Crystal record: Co3PtNi8 (C2/m)

This crystal was built from Fe3PtNi8 (C2/m; itself made from Ni3Fe by substitution) by replacing Fe by Co.

We optimised the atoms and lattice with plane-wave PBEsol, keeping the symmetry. We then ran r2SCAN on the result. For comparison we relaxed it with the machine-learned potential MACE-MPA-0.

Computing times, on virtual CPUs of a shared Intel Xeon (Granite Rapids) server
Method | k-points | One run
PBEsol | 7×7×5 | 2 min on 12 CPUs
r2SCAN | 7×7×5 | 5.3 min on 6 CPUs
MACE-MPA-0 | n/a | under 1 s on 1 CPU
One run is the wall time to compute the 12-atom cell from scratch, at fixed geometry with those k-points, plus any analysis of its bands, orbitals and charges, which differs between methods.

The density of states is a broadened average over interpolated bands, and can be 20% or more from the value at the Fermi level itself. The spins were started parallel, and another order may lie lower.

Property | PBEsol | MACE-MPA-0 | r2SCAN
Formation energy (eV/atom) | 0.004 | 0.000 | n/a
Spin moment per atom (μB) | 0.89 | n/a | 1.01
Volume per atom (Å³) | 10.87 | 11.44 | n/a
Bulk modulus (GPa) | n/a | 221 | n/a
Density of states within 0.4 eV of E_F (states/eV per atom) | 1.37 | n/a | 0.99

It has no band gap in PBEsol, and the states at the Fermi level are mainly Ni d and Co d.

At 0 K, MACE-MPA-0 finds no imaginary vibration in a supercell of 48 atoms.

Monoclinic, C2/m (No. 12), with a = 8.628 Å, b = 4.974 Å, c = 6.078 Å, β = 90.1°
Co 2a (0, 0, 0), 4i (0.330, 0, 0.660)
Ni 4e (1/4, 1/4, 0), 4i (0.166, 0, 0.331), 8j (0.085, 0.246, 0.661)
Pt 2b (0, 1/2, 0)